Relaxed structures: Ba3SrMg8

One point defect at a time was put into Ba3SrMg8: Sr vacancy; Mg interstitial. The perfect cell has 48 atoms. Its lattice was held, and the atoms relaxed.

Ba3SrMg8 (R3m), relaxed in PBEsol:
{"group": "R3m", "cell": {"a": 6.5, "c": 31.635}, "sites": [["Ba", "3a", 0, 0, 0.0008], ["Ba", "3a", 0, 0, 0.1259], ["Ba", "3a", 0, 0, 0.5002], ["Mg", "3a", 0, 0, 0.3127], ["Mg", "3a", 0, 0, 0.8132], ["Mg", "9b", 0.0025, 0.5012, 0.5638], ["Mg", "9b", 0.1679, 0.3359, 0.3954], ["Sr", "3a", 0, 0, 0.6251]]}

A neutral Sr vacancy in Ba3SrMg8 (R3m), 48-atom cell, relaxed in PBEsol:
{"group": "R3m", "cell": {"a": 13.001, "c": 31.635}, "sites": [["Ba", "3a", 0, 0, 0.1257], ["Ba", "3a", 0, 0, 0.5078], ["Ba", "3a", 0, 0, 0.9997], ["Ba", "9b", 0.0024, 0.5012, 0.5007], ["Ba", "9b", 0.0049, 0.5024, 0.1245], ["Ba", "9b", 0.1743, 0.3486, 0.3321], ["Mg", "3a", 0, 0, 0.313], ["Mg", "3a", 0, 0, 0.8131], ["Mg", "9b", 0.0831, 0.1661, 0.7306], ["Mg", "9b", 0.0842, 0.1684, 0.231], ["Mg", "9b", 0.165, 0.0825, 0.8968], ["Mg", "9b", 0.1663, 0.0832, 0.3952], ["Mg", "9b", 0.1673, 0.3345, 0.1468], ["Mg", "9b", 0.1695, 0.3391, 0.6456], ["Mg", "18c", 0.0014, 0.2554, 0.563], ["Mg", "18c", 0.0016, 0.2519, 0.0618], ["Sr", "9b", 0.1686, 0.3372, 0.9596]]}

A neutral Mg interstitial in Ba3SrMg8 (R3m), 48-atom cell, relaxed in PBEsol:
49
Lattice="0 -7.5059 -10.5448 6.5003 3.7529 -10.5448 6.5003 -3.7529 10.5448" pbc="T T T"
Mg 6.431 -3.793 -15.209
Mg 3.214 -5.65 -13.368
Mg 8.233 -4.693 -12.52
Mg 6.553 -1.783 -12.52
Mg 5.362 -4.41 -12.258
Ba 9.725 -1.891 -10.51
Mg 3.224 -5.645 -10.077
Mg 9.724 -5.665 -9.887
Mg 6.456 -0.005 -9.887
Sr 6.529 -3.736 -9.157
Mg 8.057 -6.554 -7.353
Mg 11.393 -6.554 -7.353
Mg 4.853 -1.004 -7.353
Mg 6.521 1.885 -7.353
Mg 1.615 -6.573 -7.33
Mg 4.835 -6.574 -7.329
Mg 3.224 -3.785 -7.329
Mg 9.724 -3.771 -7.24
Mg 8.097 -0.952 -7.24
Ba 6.47 -3.77 -5.29
Ba 12.979 -3.77 -5.288
Ba 9.724 1.866 -5.288
Mg 6.52 -7.548 -4.661
Mg 3.224 -1.838 -4.661
Mg 9.724 -1.892 -4.638
Ba 3.225 -5.644 -3.991
Ba 9.725 -5.811 -3.943
Ba 6.33 0.069 -3.943
Mg 4.712 -8.447 -1.975
Mg 6.396 -5.532 -1.976
Mg 1.542 -2.954 -1.975
Mg 4.907 -2.954 -1.976
Mg 8.112 -2.822 -2.036
Mg 11.337 -2.823 -2.036
Mg 9.724 -0.029 -2.036
Mg 7.579 -8.157 -1.705
Mg 3.226 -0.617 -1.705
Ba 9.724 -5.648 -0.026
Ba 6.472 -0.013 -0.026
Ba 12.978 -0.013 -0.027
Mg 6.494 -3.757 0.658
Sr 9.725 -1.891 1.048
Sr 6.419 -7.487 1.393
Sr 3.225 -1.956 1.393
Mg 8.097 -4.756 3.193
Mg 6.431 -1.869 3.193
Mg 4.852 -4.705 3.306
Ba 9.728 -1.89 4.57
Ba 6.617 -3.686 6.601
